Magnetic moments of Co2Bi3O7 (Cmc21)

The starting structure is that of Mn2Bi3O7 (Cmc21), with Mn replaced by Co.

Method
VASP relaxed the atoms and the lattice in PBE+U, with PBE PAW potentials (O, Co, Bi), a 520 eV cutoff, Gaussian smearing of 0.05 eV, U = 3.32 eV on Co d and 4×4×4 k-points along the computed cell's own vectors. r2SCAN was run once at that geometry, with no U, from the same starting spins. The spins are collinear and spin–orbit coupling is left out, so no moment has an orbital part. An atom's moment is the part within a sphere round it, so the atoms' moments needn't add up to the cell's. In a test, such moments on V to Ni lay typically 0.2 to 0.4 μB from measured ordered moments. In a test, a search of spin orders like the one below ended with antiparallel spins for three in four known antiferromagnets, and with parallel ones for seven in eight ferromagnets.

Computing times, on virtual CPUs of a shared Intel Xeon server
Method | k-points | Work | Runs | Total CPU time
PBE+U (VASP) | 4×4×4 | 1 cell of 24 atoms, relaxed | 30 | 67 h
r2SCAN (VASP) | 4×4×4 | 1 cell of 24 atoms, fixed geometry | 1 | 11 h
A total includes any relaxation, mostly from another method's geometry, and further runs for band edges, spin states, other properties or references, whose cells and meshes can differ.

A machine-learned potential finds that the relaxed structure, once disturbed, distorts and gains about 14 meV per atom or more. In a metal, r2SCAN tends to overstate moments. The PBE+U formation energy is against the pure elements, each relaxed by the same method but with no U on Co. It includes the fitted corrections of Wang et al. (2021) that the Materials Project uses: −0.687 eV for each O and −1.638 eV for each Co. In a test on known compounds, such values lay typically 0.05 eV per atom from measured enthalpies, and over 0.18 in one case of ten. It doesn't show whether the crystal is stable against other compounds.

Structure
The crystal is orthorhombic (Cmc21). Its 24-atom cell in fractional coordinates:
a, b, c = 10.51, 10.51, 5.697 Å; α, β, γ = 90°, 90°, 31.33°
O 0.7647 0.2353 0.4672
O 0.2353 0.7647 0.9672
O 0.0382 0.3813 0.5565
O 0.6187 0.9618 0.5565
O 0.9618 0.6187 0.0565
O 0.3813 0.0382 0.0565
O 0.6084 0.6351 0.7439
O 0.3649 0.3916 0.7439
O 0.3916 0.3649 0.2439
O 0.6351 0.6084 0.2439
O 0.0898 0.0929 0.7325
O 0.9071 0.9102 0.7325
O 0.9102 0.9071 0.2325
O 0.0929 0.0898 0.2325
Co 0.3652 0.8404 0.9965
Co 0.1596 0.6348 0.9965
Co 0.6348 0.1596 0.4965
Co 0.8404 0.3652 0.4965
Bi 0.1678 0.8322 0.5793
Bi 0.8322 0.1678 0.0793
Bi 0.9516 0.4151 0.9623
Bi 0.5849 0.0484 0.9623
Bi 0.0484 0.5849 0.4623
Bi 0.4151 0.9516 0.4623

Spin moments in μB, in the same order of atoms:
PBE+U: 0.00 0.00 0.00 0.00 0.00 0.00 0.00 0.00 0.00 0.00 0.00 0.00 0.00 0.00 2.48 2.48 2.48 2.48 0.00 0.00 0.01 0.01 0.01 0.01
r2SCAN: 0.02 0.02 0.02 0.02 0.02 0.02 0.05 0.05 0.05 0.05 0.03 0.03 0.03 0.03 2.37 2.37 2.37 2.37 0.00 0.00 0.01 0.01 0.01 0.01

Results
Net spin moment of the 24-atom cell: PBE+U gives 10.00 μB, r2SCAN gives 10.02 μB
Formation energy: PBE+U gives −1.433 eV/atom
Volume: PBE+U gives 13.64 Å³ per atom

In PBE+U the state given has parallel spins, and no gap or one of under 0.1 eV. Its spins started with sizes of 4 μB on Co. The crystal was first relaxed from a start with parallel spins, and two other patterns of signs were then tried at that geometry. The first state is the one given. The nearest other had antiparallel spins that cancel, and lay 25 meV per atom of Co above it. An order that wasn't tried may lie lower. The same was done from low starting moments on Co, which ended 21 meV per atom higher, with up to 0.6 μB on Co. The relaxation kept the symmetry of the atoms and their starting spins. Any distortions of under 0.02 Å were then averaged out.